Relaxed structures: SnGe

Biaxial strain was applied to SnGe in the (001) plane. Positive strain is tensile. The atoms and the rest of the lattice relaxed, so that the only stress is the imposed one.

SnGe (Fmmm), +1.5% biaxial strain in the (001) plane, relaxed in PBE (Quantum ESPRESSO):
{"group": "Fmmm", "cell": {"a": 5.565, "b": 6.193, "c": 11.381}, "sites": [["Ge", "8h", 0, 0.2126, 0], ["Sn", "8i", 0, 0, 0.3023]]}

SnGe (Fmmm), +3% biaxial strain in the (001) plane, relaxed in PBE (Quantum ESPRESSO):
{"group": "Fmmm", "cell": {"a": 5.647, "b": 6.284, "c": 11.071}, "sites": [["Ge", "8h", 0, 0.2121, 0], ["Sn", "8i", 0, 0, 0.2972]]}

SnGe (Fmmm), +4.5% biaxial strain in the (001) plane, relaxed in PBE (Quantum ESPRESSO):
{"group": "Fmmm", "cell": {"a": 5.729, "b": 6.376, "c": 10.789}, "sites": [["Ge", "8h", 0, 0.2106, 0.5], ["Sn", "8i", 0, 0, 0.2075]]}

SnGe (Fmmm), +4.5% biaxial strain in the (001) plane, other dimensions held, relaxed in PBE (Quantum ESPRESSO):
{"group": "Fmmm", "cell": {"a": 5.729, "b": 6.376, "c": 11.521}, "sites": [["Ge", "8h", 0, 0.2123, 0.5], ["Sn", "8i", 0, 0, 0.1971]]}
